Relaxed structures: Ba2CaWO6

Biaxial strain was applied to Ba2CaWO6 in the (110) plane. Positive strain is tensile. The atoms and the rest of the lattice relaxed, so that the only stress is the imposed one.

Ba2CaWO6 (I4/m), relaxed in PBEsol (GPAW):
{"group": "I4/m", "cell": {"a": 5.899, "c": 8.424}, "sites": [["Ba", "4d", 0, 0.5, 0.25], ["Ca", "2a", 0, 0, 0], ["O", "4e", 0, 0, 0.2709], ["O", "8h", 0.1948, 0.7377, 0.5], ["W", "2b", 0, 0, 0.5]]}

Ba2CaWO6 (I4/m), relaxed in vdW-DF (SIESTA):
{"group": "I4/m", "cell": {"a": 6.046, "c": 8.603}, "sites": [["Ba", "4d", 0, 0.5, 0.25], ["Ca", "2a", 0, 0, 0], ["O", "4e", 0, 0, 0.2717], ["O", "8h", 0.2, 0.7444, 0.5], ["W", "2b", 0, 0, 0.5]]}

Ba2CaWO6 (I4/m), -1.5% biaxial strain in the (110) plane, relaxed in r2SCAN (VASP):
{"group": "C2/m", "cell": {"a": 8.27, "b": 8.337, "c": 5.913, "beta": 134.22}, "sites": [["Ba", "4h", 0, 0.251, 0.5], ["Ca", "2a", 0, 0, 0], ["O", "4g", 0, 0.2698, 0], ["O", "4i", 0.2004, 0.5, 0.9409], ["O", "4i", 0.2444, 0, 0.5455], ["W", "2b", 0, 0.5, 0]]}

Ba2CaWO6 (I4/m), -1.5% biaxial strain in the (110) plane, relaxed in PBEsol (GPAW):
{"group": "C2/m", "cell": {"a": 8.217, "b": 8.297, "c": 5.874, "beta": 134.2}, "sites": [["Ba", "4h", 0, 0.2511, 0.5], ["Ca", "2a", 0, 0, 0], ["O", "4g", 0, 0.2692, 0], ["O", "4i", 0.198, 0.5, 0.935], ["O", "4i", 0.2413, 0, 0.5447], ["W", "2b", 0, 0.5, 0]]}

Ba2CaWO6 (I4/m), -1.5% biaxial strain in the (110) plane, relaxed in vdW-DF (SIESTA):
{"group": "C2/m", "cell": {"a": 8.422, "b": 8.474, "c": 6.023, "beta": 134.24}, "sites": [["Ba", "4h", 0, 0.2509, 0.5], ["Ca", "2a", 0, 0, 0], ["O", "4g", 0, 0.27, 0], ["O", "4i", 0.2032, 0.5, 0.9471], ["O", "4i", 0.2476, 0, 0.5462], ["W", "2b", 0, 0.5, 0]]}

Ba2CaWO6 (I4/m), -3% biaxial strain in the (110) plane, relaxed in r2SCAN (VASP):
{"group": "C2/m", "cell": {"a": 8.144, "b": 8.21, "c": 5.891, "beta": 133.4}, "sites": [["Ba", "4h", 0, 0.252, 0.5], ["Ca", "2a", 0, 0, 0], ["O", "4g", 0, 0.2682, 0], ["O", "4i", 0.2017, 0.5, 0.94], ["O", "4i", 0.2465, 0, 0.5475], ["W", "2b", 0, 0.5, 0]]}

Ba2CaWO6 (I4/m), -3% biaxial strain in the (110) plane, relaxed in PBEsol (GPAW):
{"group": "C2/m", "cell": {"a": 8.092, "b": 8.171, "c": 5.852, "beta": 133.36}, "sites": [["Ba", "4h", 0, 0.2523, 0.5], ["Ca", "2a", 0, 0, 0], ["O", "4g", 0, 0.2675, 0], ["O", "4i", 0.1994, 0.5, 0.9343], ["O", "4i", 0.2438, 0, 0.5469], ["W", "2b", 0, 0.5, 0]]}

Ba2CaWO6 (I4/m), -3% biaxial strain in the (110) plane, relaxed in vdW-DF (SIESTA):
{"group": "C2/m", "cell": {"a": 8.294, "b": 8.345, "c": 6.004, "beta": 133.43}, "sites": [["Ba", "4h", 0, 0.2519, 0.5], ["Ca", "2a", 0, 0, 0], ["O", "4g", 0, 0.2684, 0], ["O", "4i", 0.205, 0.5, 0.9471], ["O", "4i", 0.2498, 0, 0.5483], ["W", "2b", 0, 0.5, 0]]}

Ba2CaWO6 (I4/m), -4.5% biaxial strain in the (110) plane, relaxed in r2SCAN (VASP):
{"group": "C2/m", "cell": {"a": 8.018, "b": 8.083, "c": 5.872, "beta": 132.49}, "sites": [["Ba", "4h", 0, 0.2531, 0.5], ["Ca", "2a", 0, 0, 0], ["O", "4g", 0, 0.2666, 0], ["O", "4i", 0.2006, 0.5, 0.9349], ["O", "4i", 0.2473, 0, 0.5503], ["W", "2b", 0, 0.5, 0]]}

Ba2CaWO6 (I4/m), -4.5% biaxial strain in the (110) plane, relaxed in PBEsol (GPAW):
{"group": "C2/m", "cell": {"a": 7.967, "b": 8.045, "c": 5.833, "beta": 132.42}, "sites": [["Ba", "4h", 0, 0.2535, 0.5], ["Ca", "2a", 0, 0, 0], ["O", "4g", 0, 0.266, 0], ["O", "4i", 0.1986, 0.5, 0.9296], ["O", "4i", 0.2452, 0, 0.5498], ["W", "2b", 0, 0.5, 0]]}

Ba2CaWO6 (I4/m), -4.5% biaxial strain in the (110) plane, relaxed in vdW-DF (SIESTA):
{"group": "C2/m", "cell": {"a": 8.166, "b": 8.216, "c": 5.987, "beta": 132.55}, "sites": [["Ba", "4h", 0, 0.253, 0.5], ["Ca", "2a", 0, 0, 0], ["O", "4g", 0, 0.2669, 0], ["O", "4i", 0.2046, 0.5, 0.9433], ["O", "4i", 0.249, 0.5, 0.449], ["W", "2b", 0, 0.5, 0]]}

Ba2CaWO6 (I4/m), -4.5% biaxial strain in the (110) plane, other dimensions held, relaxed in r2SCAN (VASP):
{"group": "C2/m", "cell": {"a": 8.018, "b": 8.083, "c": 5.805, "beta": 133.68}, "sites": [["Ba", "4h", 0, 0.2482, 0.5], ["Ca", "2a", 0, 0, 0], ["O", "4g", 0, 0.2665, 0], ["O", "4i", 0.2005, 0.5, 0.4577], ["O", "4i", 0.2364, 0, 0.939], ["W", "2b", 0, 0.5, 0]]}

Ba2CaWO6 (I4/m), -4.5% biaxial strain in the (110) plane, other dimensions held, relaxed in PBEsol (GPAW):
{"group": "C2/m", "cell": {"a": 7.967, "b": 8.045, "c": 5.768, "beta": 133.68}, "sites": [["Ba", "4h", 0, 0.248, 0.5], ["Ca", "2a", 0, 0, 0], ["O", "4g", 0, 0.266, 0], ["O", "4i", 0.199, 0.5, 0.4587], ["O", "4i", 0.2334, 0, 0.9342], ["W", "2b", 0, 0.5, 0]]}

Ba2CaWO6 (I4/m), -4.5% biaxial strain in the (110) plane, other dimensions held, relaxed in vdW-DF (SIESTA):
{"group": "C2/m", "cell": {"a": 8.166, "b": 8.216, "c": 5.912, "beta": 133.68}, "sites": [["Ba", "4h", 0, 0.2517, 0.5], ["Ca", "2a", 0, 0, 0], ["O", "4g", 0, 0.2668, 0], ["O", "4i", 0.2067, 0.5, 0.9475], ["O", "4i", 0.2471, 0, 0.543], ["W", "2b", 0, 0.5, 0]]}
